Relaxed structures: Ga2AlP2Sb

In strained Ga2AlP2Sb, one Ga atom in 10 (next to 2 P and 2 Sb) was replaced by Fe, Ge or Pb. All runs used one cell of 30 atoms, in which the atoms and the lattice normal to the strained plane relaxed.

Ga2AlP2Sb (Imm2), under -2.25% of biaxial strain in the (001) plane ({001} on the underlying tetragonal axes), relaxed in PBEsol:
{"group": "Imm2", "cell": {"a": 3.92, "b": 3.922, "c": 17.398}, "sites": [["Al", "2b", 0, 0.5, 0.3459], ["Ga", "2b", 0, 0.5, 0.0006], ["Ga", "2b", 0, 0.5, 0.654], ["P", "2a", 0, 0, 0.0775], ["P", "2a", 0, 0, 0.4231], ["Sb", "2a", 0, 0, 0.749]]}

Fe substituting for Ga (next to 2 P and 2 Sb) in Ga2AlP2Sb (Imm2), under -2.25% of biaxial strain in the (001) plane ({001} on the underlying tetragonal axes), 1 in 10, spin-polarized, relaxed in PBEsol:
30
Lattice="7.8407 3.9223 0 -3.9204 7.8446 0 5.8805 -1.9612 8.7144" pbc="T T T"
Ga 0.013 0.031 0.034
Ga 0.014 3.878 0.024
Ga 3.906 3.966 0.024
Ga 0 7.845 0.023
Ga 3.908 7.814 0.034
P 3.92 1.98 1.344
P 0.001 5.865 1.344
P 3.92 9.806 1.339
P -0.053 1.956 1.408
P 3.974 5.889 1.408
Fe 5.881 5.883 2.554
Ga 1.948 1.921 2.666
Ga 5.883 2.103 2.655
Ga 1.973 5.923 2.666
Ga 5.878 9.664 2.655
Sb 9.795 3.822 4.326
Sb 1.96 3.922 4.336
Sb 5.866 4.166 4.3
Sb 5.895 7.601 4.3
Sb 1.966 7.945 4.326
Al 3.92 0 6.047
Al 7.824 3.924 6.039
Al 3.937 7.843 6.039
Al 3.922 3.922 6.063
Al 7.84 7.845 6.063
P 3.919 1.957 7.391
P 7.841 1.961 7.362
P 11.763 1.965 7.391
P 3.92 5.89 7.384
P 7.841 5.877 7.384

Ge substituting for Ga (next to 2 P and 2 Sb) in Ga2AlP2Sb (Imm2), under -2.25% of biaxial strain in the (001) plane ({001} on the underlying tetragonal axes), 1 in 10, relaxed in PBEsol:
30
Lattice="7.8407 3.9223 0 -3.9204 7.8446 0 5.8805 -1.9612 8.7429" pbc="T T T"
Ga -0.002 3.935 0.001
Ga 3.922 3.91 0.001
Ga 7.833 3.918 0.006
Ga 0 7.845 0.004
Ga 3.928 7.849 0.006
P 0.017 1.965 1.346
P 3.914 1.958 1.345
P 0.007 5.886 1.345
P 3.903 5.879 1.346
P 3.92 9.806 1.345
Ga 1.97 1.95 2.701
Ga 5.878 1.967 2.661
Ga 1.95 5.895 2.701
Ge 5.881 5.883 2.718
Ga 5.883 9.8 2.661
Sb 1.96 3.922 4.352
Sb 5.878 3.883 4.388
Sb 9.802 3.899 4.352
Sb 1.959 7.868 4.352
Sb 5.883 7.884 4.388
Al 3.92 0 6.044
Al 3.899 3.932 6.063
Al 7.861 3.927 6.058
Al 3.9 7.84 6.058
Al 7.862 7.835 6.063
P 3.921 1.959 7.391
P 7.841 1.961 7.395
P 11.761 1.963 7.391
P 3.916 5.888 7.403
P 7.845 5.879 7.403

Pb substituting for Ga (next to 2 P and 2 Sb) in Ga2AlP2Sb (Imm2), under -2.25% of biaxial strain in the (001) plane ({001} on the underlying tetragonal axes), 1 in 10, spin-polarized, relaxed in PBEsol:
30
Lattice="7.8407 3.9223 0 -3.9204 7.8446 0 5.8805 -1.9612 8.8591" pbc="T T T"
P 0.192 1.983 1.27
P 3.728 5.862 1.27
P 3.92 9.806 1.343
P 3.976 1.961 1.352
P -0.056 5.884 1.352
Ga 5.914 1.908 2.694
Ga 2.052 1.994 2.704
Ga 1.868 5.85 2.704
Ga 5.847 9.859 2.694
Pb 5.881 5.883 2.846
Sb 1.96 3.922 4.405
Sb 9.805 3.971 4.38
Sb 1.956 7.796 4.38
Sb 5.887 3.653 4.598
Sb 5.874 8.114 4.598
Al 3.92 0 6.102
Al 3.871 3.886 6.17
Al 7.909 3.925 6.156
Al 3.852 7.842 6.156
Al 7.89 7.881 6.17
P 3.888 1.927 7.514
P 7.841 1.961 7.487
P 11.793 1.996 7.514
P 3.937 5.865 7.476
P 7.824 5.902 7.476
Ga 9.796 1.931 8.832
Ga 5.886 1.991 8.832
Ga 2.001 5.889 8.851
Ga 5.881 5.883 8.857
Ga 9.761 5.878 8.851
